Relaxed structures: ScAg

Films of ScAg with (110) faces were cut to different thicknesses. Each has the bulk's composition, and bare surfaces. The in-plane lattice was held at the bulk's, and all atoms relaxed.

The (110) surface of ScAg (Pm-3m), 14.6 Å film, relaxed in PBE (VASP):
12
Lattice="3.4404 0 0 0 4.8655 0 0 0 25.1637" pbc="T T F"
Sc 1.72 0 6.53
Ag 0 2.433 6.658
Ag 0 0 8.893
Sc 1.72 2.433 8.957
Sc 1.72 0 11.354
Ag 0 2.433 11.414
Ag 0 0 13.75
Sc 1.72 2.433 13.81
Sc 1.72 0 16.206
Ag 0 2.433 16.27
Ag 0 0 18.505
Sc 1.72 2.433 18.633
